Monoclinic Ce2Ru2Al2C from first principles

Ce2Ru2Al2C was derived from La2Ru2Al2C (C2/m) by replacing La by Ce.

We optimised the atoms and lattice with plane-wave PBEsol in our DFT code, keeping the symmetry. We then ran the hybrid HSE03 (our DFT code) on the result. For comparison we relaxed it with the machine-learned potential PET-OMat-S.

Computing times, on virtual CPUs of a shared AMD EPYC server
Method | k-points | One run
PBEsol (our DFT code) | 10×10×7 | 68 s on 6 CPUs
r2SCAN (VASP) | 10×10×7 | not given
HSE03 (our DFT code) | 8×8×6 | 15 min on 12 CPUs
PET-OMat-S | n/a | under 1 s on 1 CPU
One run is the wall time to compute the 7-atom cell from scratch, at fixed geometry with those k-points, plus any analysis of its bands, orbitals and charges, which differs between methods.

The formation energy's elemental references include diamond-cubic C. PBEsol: Without U the 4f levels lie too near the Fermi level. HSE03: An open 4f shell can settle in one of several states, which need not be the lowest. HSE03 tends to make a metal's bands too wide and its moments too large, so a GGA is often nearer to measurement. HSE03 is the screened hybrid HSE with about the range that was first printed for it, which is shorter than HSE06's. The density of states is a broadened average over interpolated bands, and can be 20% or more from the value at the Fermi level itself. The spins were started parallel, and another order may lie lower.

data_Ce2Ru2Al2C
_symmetry_space_group_name_H-M 'C2/m'
_symmetry_Int_Tables_number 12
_cell_length_a 10.769
_cell_length_b 4.24
_cell_length_c 7.089
_cell_angle_alpha 90
_cell_angle_beta 127.98
_cell_angle_gamma 90
loop_
_atom_site_label
_atom_site_fract_x
_atom_site_fract_y
_atom_site_fract_z
C1 0 0 0
Al1 0.1587 0 0.61
Ru1 0.1992 0 0.301
Ce1 0.4486 0 0.1761

Formation energy (eV/atom): PBEsol gives −0.365, PET-OMat-S gives −0.444
Spin moment per atom (μB): PBEsol gives 0.13, HSE03 gives 0.29
Volume per atom (Å³): PBEsol gives 18.23, PET-OMat-S gives 18.99
Bulk modulus (GPa): PET-OMat-S gives 89
Density of states at E_F (states/eV per atom): PBEsol gives 1.78, HSE03 gives 0.50

It has no band gap in PBEsol, and the states at the Fermi level are mainly Ce f. It has none in HSE03 either. In GPAW, PBEsol gives a density of states at E_F of 1.94 states/eV per atom.

At 0 K, PET-OMat-S finds no imaginary vibration in a supercell of 56 atoms.